Tetragonal Ti4TaGe5 from first principles

Ti4TaGe5 was modelled from Ti4TaAl5 (P4/mmm) by replacing Al by Ge.

r2SCAN: meta-GGA DFT (VASP), gave the structure
PBEsol: plane-wave DFT (GPAW), relaxed for itself
PET-OMat-S: machine-learned potential, relaxed for itself
SCAN: meta-GGA DFT (VASP), relaxed for itself

Computing times, on virtual CPUs of a shared Intel Xeon server
Method | k-points | One run
r2SCAN (VASP) | 11×11×2 | not given
PBEsol (GPAW) | 11×11×2 | 80 s on 4 CPUs
MVS (VASP) | 11×11×2 | not given
SCAN (VASP) | 11×11×2 | not given
PET-OMat-S | n/a | under 1 s on 1 CPU
PBEsol+DMFT (w2dynamics) | 12×12×2 | not given
One run is the wall time to compute the 10-atom cell from scratch, at fixed geometry with those k-points, plus any analysis of its bands, orbitals and charges, which differs between methods. DMFT's k-points and times are for primitive cells, which can have fewer atoms, and one run covers its bands and all the iterations of its loop.

A machine-learned potential finds that this structure, once disturbed, distorts and gains at least 89 meV per atom. Optical values are for the mean permittivity over polarisations, from direct transitions, broadened by 0.1 eV or more, and lack excitons, local fields and phonons. They have a k-mesh of their own (16×16×4), which can leave them a few per cent off. Free electrons have Gaussian fillings of 0.2 eV here, and an assumed damping of 0.1 eV. In tests on known metals, the reflectance of orange or red light was typically 5 points off, but up to 30 in coloured ones such as copper and gold. In tests on known crystals, the index and extinction at 193 nm were typically 0.1 off, and at times 0.6. The density of states is a broadened average over interpolated bands, and can be 20% or more from the value at the Fermi level itself.

data_Ti4TaGe5
_symmetry_space_group_name_H-M 'P4/mmm'
_symmetry_Int_Tables_number 123
_cell_length_a 2.893
_cell_length_b 2.893
_cell_length_c 18.992
_cell_angle_alpha 90
_cell_angle_beta 90
_cell_angle_gamma 90
loop_
_atom_site_label
_atom_site_fract_x
_atom_site_fract_y
_atom_site_fract_z
Ge1 0.5 0.5 0.5
Ge2 0.5 0.5 0.1026
Ge3 0.5 0.5 0.3003
Ti1 0 0 0.2008
Ti2 0 0 0.3997
Ta1 0 0 0

Property | r2SCAN | PBEsol | PET-OMat-S | SCAN
Formation energy (eV/atom) | −0.323 | −0.394 | −0.311 | −0.398
Volume per atom (Å³) | 15.89 | 15.57 | 16.16 | 15.70
Reflectance at 589 nm (%) | 64.7 | 65.2 | n/a | 64.7
Refractive index at 589 nm | 2.73 | 2.52 | n/a | 2.80
Extinction coefficient at 193 nm | 2.77 | 2.84 | n/a | 2.80
Density of states at E_F (states/eV per atom) | 0.58 | 0.66 | n/a | 0.57

It has no band gap in r2SCAN. Dynamical mean-field theory (PBEsol+DMFT in w2dynamics; U = 3.7 eV and J = 0.57 eV on Ti d) describes the paramagnet at 600 K. Such results depend on U and J. The paramagnet is a Fermi liquid. It has a mass enhancement of 1.1 and no large unscreened d moment.

At 0 K, PET-OMat-S finds it unstable against strain.